Crystal record: ScIrBi (F-43m)

The starting structure is a calculated one from the Open Quantum Materials Database.

Method
r2SCAN: meta-GGA DFT (VASP), gave the structure
HSE06: hybrid DFT (VASP), at the r2SCAN geometry
PBEsol: plane-wave DFT (VASP), relaxed for itself
PET-OMAD-S: machine-learned potential, relaxed for itself

Computing times, on virtual CPUs of a shared Intel Xeon server
Method | k-points | One run
r2SCAN (VASP) | 10×10×10 | not given
r2SCAN (GPAW) | 10×10×10 | 56 s on 4 CPUs
PBEsol (VASP) | 10×10×10 | not given
HSE06 (VASP) | 10×10×10 | not given
PET-OMAD-S | n/a | under 1 s on 1 CPU
One run is the wall time to compute the 3-atom cell from scratch, at fixed geometry with those k-points, plus any analysis of its bands, orbitals and charges, which differs between methods. HSE06 (VASP) takes its exact exchange from every second k-point along each axis.

HSE06 tends to make a metal's bands too wide and its moments too large, so a GGA is often nearer to measurement. The density of states is a broadened average over interpolated bands, and can be 20% or more from the value at the Fermi level itself.

Properties
Formation energy (eV/atom): r2SCAN gives −0.711, PBEsol gives −0.598, PET-OMAD-S gives −0.595
Volume per atom (Å³): r2SCAN gives 22.35, PBEsol gives 21.91, PET-OMAD-S gives 21.82
Bulk modulus (GPa): PBEsol gives 120, PET-OMAD-S gives 114
Density of states at E_F (states/eV per atom): r2SCAN gives 0.81, HSE06 gives 0.65, PBEsol gives 0.86
Shear modulus (GPa): PBEsol gives 43, PET-OMAD-S gives 32
Debye temperature from elasticity (K): PBEsol gives 234, PET-OMAD-S gives 201
Highest phonon at Γ (cm⁻¹): PBEsol gives 206, PET-OMAD-S gives 201

It has no band gap in r2SCAN, and the states at the Fermi level are mainly Ir d and Sc d. It has none in HSE06 either.

Stability
At 0 K, PBEsol finds no imaginary vibration at the zone centre.

Structure
The crystal is cubic (F-43m). Its primitive cell in JSON:
{"lattice_angstrom": [[0.0, 3.2244, 3.2244], [3.2244, 0.0, 3.2244], [3.2244, 3.2244, 0.0]], "species": ["Sc", "Ir", "Bi"], "fractional": [[0.0, 0.0, 0.0], [0.75, 0.75, 0.75], [0.5, 0.5, 0.5]]}